Relaxed structures: YPd

In YPd, every Y atom was replaced by La, Lu or Hf. Each began in the structure of YPd, and the atoms and the lattice relaxed within its symmetry.

YPd (Cmcm), relaxed in AM05 (VASP):
{"group": "Cmcm", "cell": {"a": 3.69, "b": 10.396, "c": 4.512}, "sites": [["Pd", "4c", 0, 0.4158, 0.75], ["Y", "4c", 0, 0.1379, 0.75]]}

YPd (Cmcm), relaxed in r2SCAN+SOC (our DFT code):
{"group": "Cmcm", "cell": {"a": 3.75, "b": 10.484, "c": 4.544}, "sites": [["Pd", "4c", 0, 0.415, 0.75], ["Y", "4c", 0, 0.1373, 0.75]]}

YPd (Cmcm), relaxed in HSE06 (our DFT code):
{"group": "Cmcm", "cell": {"a": 3.703, "b": 10.456, "c": 4.628}, "sites": [["Pd", "4c", 0, 0.4146, 0.75], ["Y", "4c", 0, 0.1363, 0.75]]}

YPd (Cmcm), relaxed in WC (SIESTA):
{"group": "Cmcm", "cell": {"a": 3.674, "b": 10.427, "c": 4.508}, "sites": [["Pd", "4c", 0, 0.4145, 0.75], ["Y", "4c", 0, 0.1379, 0.75]]}

LaPd (Cmcm), relaxed in AM05 (VASP):
{"group": "Cmcm", "cell": {"a": 3.924, "b": 10.927, "c": 4.589}, "sites": [["La", "4c", 0, 0.1352, 0.75], ["Pd", "4c", 0, 0.4136, 0.75]]}

LaPd (Cmcm), relaxed in r2SCAN+SOC (our DFT code):
{"group": "Cmcm", "cell": {"a": 3.983, "b": 11.089, "c": 4.642}, "sites": [["La", "4c", 0, 0.1344, 0.75], ["Pd", "4c", 0, 0.4123, 0.75]]}

LuPd (Cmcm), relaxed in r2SCAN (our DFT code):
{"group": "Cmcm", "cell": {"a": 3.642, "b": 10.296, "c": 4.447}, "sites": [["Lu", "4c", 0, 0.138, 0.75], ["Pd", "4c", 0, 0.4134, 0.75]]}

LuPd (Cmcm), relaxed in PBEsol (our DFT code):
{"group": "Cmcm", "cell": {"a": 3.589, "b": 10.214, "c": 4.435}, "sites": [["Lu", "4c", 0, 0.1386, 0.75], ["Pd", "4c", 0, 0.4141, 0.75]]}

LuPd (Cmcm), relaxed in AM05 (VASP):
{"group": "Cmcm", "cell": {"a": 3.591, "b": 10.231, "c": 4.441}, "sites": [["Lu", "4c", 0, 0.1387, 0.75], ["Pd", "4c", 0, 0.4147, 0.75]]}

LuPd (Cmcm), relaxed in r2SCAN+SOC (our DFT code):
{"group": "Cmcm", "cell": {"a": 3.64, "b": 10.288, "c": 4.44}, "sites": [["Lu", "4c", 0, 0.1381, 0.75], ["Pd", "4c", 0, 0.4134, 0.75]]}

LuPd (Cmcm), relaxed in HSE06 (our DFT code):
{"group": "Cmcm", "cell": {"a": 3.585, "b": 10.315, "c": 4.59}, "sites": [["Lu", "4c", 0, 0.1369, 0.75], ["Pd", "4c", 0, 0.4135, 0.75]]}

HfPd (Cmcm), relaxed in BEEF-vdW (VASP):
{"group": "Cmcm", "cell": {"a": 3.296, "b": 10.34, "c": 4.435}, "sites": [["Hf", "4c", 0, 0.144, 0.75], ["Pd", "4c", 0, 0.4115, 0.75]]}

HfPd (Cmcm), relaxed in AM05 (VASP):
{"group": "Cmcm", "cell": {"a": 3.245, "b": 10.177, "c": 4.344}, "sites": [["Hf", "4c", 0, 0.1431, 0.75], ["Pd", "4c", 0, 0.4118, 0.75]]}

HfPd (Cmcm), relaxed in r2SCAN+SOC (our DFT code):
{"group": "Cmcm", "cell": {"a": 3.303, "b": 10.28, "c": 4.348}, "sites": [["Hf", "4c", 0, 0.142, 0.75], ["Pd", "4c", 0, 0.4108, 0.75]]}

HfPd (Cmcm), relaxed in WC (SIESTA):
{"group": "Cmcm", "cell": {"a": 3.276, "b": 10.18, "c": 4.344}, "sites": [["Hf", "4c", 0, 0.1433, 0.75], ["Pd", "4c", 0, 0.4117, 0.75]]}

LuPd (Cmcm), held on the lattice of YPd, relaxed in r2SCAN (our DFT code):
{"group": "Cmcm", "cell": {"a": 3.75, "b": 10.486, "c": 4.545}, "sites": [["Lu", "4c", 0, 0.1367, 0.75], ["Pd", "4c", 0, 0.4148, 0.75]]}

LuPd (Cmcm), held on the lattice of YPd, relaxed in PBEsol (our DFT code):
{"group": "Cmcm", "cell": {"a": 3.694, "b": 10.387, "c": 4.506}, "sites": [["Lu", "4c", 0, 0.1374, 0.75], ["Pd", "4c", 0, 0.4153, 0.75]]}

LuPd (Cmcm), held on the lattice of YPd, relaxed in AM05 (VASP):
{"group": "Cmcm", "cell": {"a": 3.69, "b": 10.397, "c": 4.512}, "sites": [["Lu", "4c", 0, 0.1375, 0.75], ["Pd", "4c", 0, 0.4158, 0.75]]}

LuPd (Cmcm), held on the lattice of YPd, relaxed in r2SCAN+SOC (our DFT code):
{"group": "Cmcm", "cell": {"a": 3.75, "b": 10.483, "c": 4.544}, "sites": [["Lu", "4c", 0, 0.1367, 0.75], ["Pd", "4c", 0, 0.4148, 0.75]]}

LuPd (Cmcm), held on the lattice of YPd, relaxed in HSE06 (our DFT code):
{"group": "Cmcm", "cell": {"a": 3.704, "b": 10.457, "c": 4.627}, "sites": [["Lu", "4c", 0, 0.136, 0.75], ["Pd", "4c", 0, 0.4147, 0.75]]}
